Relaxed structures: WSiC2

One point defect at a time was put into WSiC2: C vacancy (4-fold site); W interstitial; H interstitial. The perfect cell has 32 atoms. Its lattice was held, and the atoms relaxed.

WSiC2 (P63mc), relaxed in PBE (VASP):
{"group": "P6_3mc", "cell": {"a": 3.108, "c": 11.272}, "sites": [["C", "2a", 0, 0, 0.4841], ["C", "2b", "1/3", "2/3", 0.2599], ["Si", "2a", 0, 0, 0.3104], ["W", "2b", "1/3", "2/3", 0.0696]]}

A neutral C vacancy (4-fold site) in WSiC2 (P63mc), 32-atom cell, relaxed in PBE (VASP):
{"group": "P3m1", "cell": {"a": 6.217, "c": 11.272}, "sites": [["C", "1a", 0, 0, 0.0278], ["C", "1b", "1/3", "2/3", 0.7369], ["C", "1c", "2/3", "1/3", 0.244], ["C", "3d", 0.0159, 0.5079, 0.5086], ["C", "3d", 0.1689, 0.3378, 0.2427], ["C", "3d", 0.3424, 0.1712, 0.7362], ["C", "3d", 0.5009, 0.0017, 0.0158], ["Si", "1a", 0, 0, 0.1964], ["Si", "1a", 0, 0, 0.7365], ["Si", "3d", 0.0023, 0.5011, 0.6828], ["Si", "3d", 0.5006, 0.0011, 0.1879], ["W", "1b", "1/3", "2/3", 0.929], ["W", "1c", "2/3", "1/3", 0.4352], ["W", "3d", 0.1499, 0.2997, 0.4264], ["W", "3d", 0.3237, 0.1618, 0.9284]]}

A neutral W interstitial in WSiC2 (P63mc), 32-atom cell, relaxed in PBE (VASP):
33
Lattice="6.2169 0 0 -3.1084 5.384 0 0 0 11.2716" pbc="T T T"
C 3.009 5.343 0.08
C 4.506 2.618 0.421
Si 1.553 2.83 1.802
Si 0.104 5.338 1.802
Si 0.029 0.033 1.943
Si -1.397 2.799 2.297
C 1.605 4.532 2.518
C 0.179 1.796 2.609
C -1.478 4.666 2.609
W 2.152 1.259 3.6
C 3.971 2.309 3.947
W 1.459 4.448 4.697
W -0.295 1.698 4.759
W -1.8 4.304 4.759
C 1.394 2.656 5.618
C -0.125 5.288 5.618
C 2.991 5.333 5.799
W 3.295 1.919 5.892
C -1.196 2.916 6.155
Si 1.441 2.647 7.688
Si -0.11 5.333 7.688
Si 2.994 5.334 7.661
Si -1.556 2.708 8.075
C 1.437 0.846 8.225
C 4.557 0.854 8.228
C 3.004 3.544 8.228
C 0.022 3.619 8.354
W 1.415 0.833 10.337
W 4.591 0.964 10.396
W 3.116 3.518 10.396
W -0.199 3.491 10.455
C 3.024 0.002 11.258
C 1.5 2.643 11.258

A neutral H interstitial in WSiC2 (P63mc), 32-atom cell, relaxed in PBE (VASP):
{"group": "P3m1", "cell": {"a": 6.217, "c": 11.272}, "sites": [["C", "1a", 0, 0, 0.7392], ["C", "1b", "1/3", "2/3", 0.2382], ["C", "1c", "2/3", "1/3", 0.0109], ["C", "1c", "2/3", "1/3", 0.5213], ["C", "3d", 0.0002, 0.5001, 0.741], ["C", "3d", 0.1651, 0.3302, 0.0148], ["C", "3d", 0.1683, 0.3366, 0.5173], ["C", "3d", 0.3355, 0.1678, 0.2365], ["H", "1a", 0, 0, 0.3695], ["Si", "1c", "2/3", "1/3", 0.1861], ["Si", "1c", "2/3", "1/3", 0.6893], ["Si", "3d", 0.1668, 0.3336, 0.6889], ["Si", "3d", 0.1669, 0.3338, 0.1879], ["W", "1a", 0, 0, 0.9285], ["W", "1b", "1/3", "2/3", 0.429], ["W", "3d", 0.0042, 0.5021, 0.9293], ["W", "3d", 0.3352, 0.1676, 0.4281]]}
